Relaxed structures: TaNbN2

Films of TaNbN2 with (11-20) faces were cut to different thicknesses. Each has the bulk's composition, and bare surfaces. The in-plane lattice was held at the bulk's, and all atoms relaxed.

TaNbN2 (P-6m2), relaxed in PBE (VASP):
{"group": "P-6m2", "cell": {"a": 2.956, "c": 11.566}, "sites": [["N", "1c", "1/3", "2/3", 0], ["N", "1d", "1/3", "2/3", 0.5], ["N", "2h", "1/3", "2/3", 0.2496], ["Nb", "2i", "2/3", "1/3", 0.3754], ["Ta", "2i", "2/3", "1/3", 0.1254]]}

The (11-20) surface of TaNbN2 (P-6m2), 4.4 Å film, relaxed in PBE (VASP):
24
Lattice="11.5659 0 0 0 5.1196 0 0 0 15.9558" pbc="T T F"
N 5.783 0.731 6.632
N 0 0.765 6.631
N 2.88 0.753 6.631
N 8.686 0.753 6.631
Ta 1.454 4.408 6.587
Nb 4.346 4.367 6.584
Nb 7.22 4.367 6.584
Ta 10.112 4.408 6.587
Ta 1.453 1.696 7.978
Nb 4.345 1.679 7.978
Nb 7.221 1.679 7.978
Ta 10.113 1.696 7.978
N 0 3.405 7.978
N 2.865 3.397 7.978
N 5.783 3.383 7.978
N 8.701 3.397 7.978
N 5.783 0.731 9.324
N 0 0.765 9.325
N 2.88 0.753 9.325
N 8.686 0.753 9.325
Ta 1.454 4.408 9.369
Nb 4.346 4.367 9.372
Nb 7.22 4.367 9.372
Ta 10.112 4.408 9.369

The (11-20) surface of TaNbN2 (P-6m2), 5.9 Å film, relaxed in PBE (VASP):
32
Lattice="11.5659 0 0 0 5.1196 0 0 0 17.4337" pbc="T T F"
Ta 1.449 4.401 6.614
Nb 4.338 4.38 6.597
Nb 7.228 4.38 6.597
Ta 10.117 4.401 6.614
N 0 0.745 6.668
N 2.883 0.738 6.662
N 5.783 0.721 6.661
N 8.683 0.738 6.662
Ta 1.454 1.714 7.94
Ta 10.112 1.714 7.94
N 0 3.409 7.923
N 2.884 3.406 7.931
N 5.783 3.398 7.934
N 8.682 3.406 7.931
Nb 4.345 1.702 7.952
Nb 7.221 1.702 7.952
N 0 0.849 9.511
N 2.884 0.846 9.502
N 5.783 0.838 9.5
N 8.682 0.846 9.502
Ta 1.454 4.274 9.494
Nb 4.345 4.262 9.482
Nb 7.221 4.262 9.482
Ta 10.112 4.274 9.494
Ta 1.449 1.841 10.82
Nb 4.338 1.821 10.837
Nb 7.228 1.821 10.837
Ta 10.117 1.841 10.82
N 0 3.305 10.765
N 2.883 3.298 10.772
N 5.783 3.281 10.773
N 8.683 3.298 10.772

The (11-20) surface of TaNbN2 (P-6m2), 7.4 Å film, relaxed in PBE (VASP):
40
Lattice="11.5659 0 0 0 5.1196 0 0 0 18.9115" pbc="T T F"
Ta 1.448 4.39 6.598
Nb 4.338 4.374 6.587
Nb 7.228 4.374 6.587
Ta 10.118 4.39 6.598
N 0 0.739 6.668
N 2.879 0.734 6.662
N 5.783 0.718 6.659
N 8.687 0.734 6.662
N 0 3.404 7.949
Ta 1.451 1.709 7.952
Nb 4.342 1.703 7.954
Nb 7.223 1.703 7.954
Ta 10.115 1.709 7.952
N 2.88 3.401 7.951
N 5.783 3.397 7.951
N 8.686 3.401 7.951
N 0 0.886 9.456
N 2.877 0.885 9.456
N 5.783 0.884 9.456
N 8.689 0.885 9.456
Ta 1.451 4.275 9.456
Nb 4.344 4.273 9.456
Nb 7.222 4.273 9.456
Ta 10.114 4.275 9.456
Ta 1.451 1.709 10.96
Nb 4.342 1.703 10.958
Nb 7.223 1.703 10.958
Ta 10.115 1.709 10.96
N 0 3.404 10.962
N 2.88 3.401 10.961
N 5.783 3.397 10.961
N 8.686 3.401 10.961
N 0 0.739 12.243
N 2.879 0.734 12.25
N 8.687 0.734 12.25
N 5.783 0.718 12.253
Ta 1.448 4.39 12.313
Nb 4.338 4.374 12.325
Nb 7.228 4.374 12.325
Ta 10.118 4.39 12.313
